Relaxed structures: InGaN2

In InGaN2 at 2 GPa, every N atom was replaced by P, As or Sb. Each began in the structure of InGaN2, and the atoms and the lattice relaxed at 2 GPa within its symmetry.

InGaP2 (P63mc), at 2 GPa, relaxed in PBEsol (VASP):
{"group": "P6_3mc", "cell": {"a": 3.854, "c": 12.781}, "sites": [["Ga", "2a", 0, 0, 0.2841], ["In", "2b", "1/3", "2/3", 0.5156], ["P", "2a", 0, 0, 0.1033], ["P", "2b", "1/3", "2/3", 0.857]]}

InGaAs2 (P63mc), at 2 GPa, relaxed in PBEsol (VASP):
{"group": "P6_3mc", "cell": {"a": 3.981, "c": 13.307}, "sites": [["As", "2a", 0, 0, 0.1032], ["As", "2b", "1/3", "2/3", 0.8599], ["Ga", "2a", 0, 0, 0.2843], ["In", "2b", "1/3", "2/3", 0.5126]]}

InGaSb2 (P63mc), at 2 GPa, relaxed in PBEsol (VASP):
{"group": "P6_3mc", "cell": {"a": 4.196, "c": 14.483}, "sites": [["Ga", "2a", 0, 0, 0.2853], ["In", "2b", "1/3", "2/3", 0.5046], ["Sb", "2a", 0, 0, 0.1056], ["Sb", "2b", "1/3", "2/3", 0.8645]]}
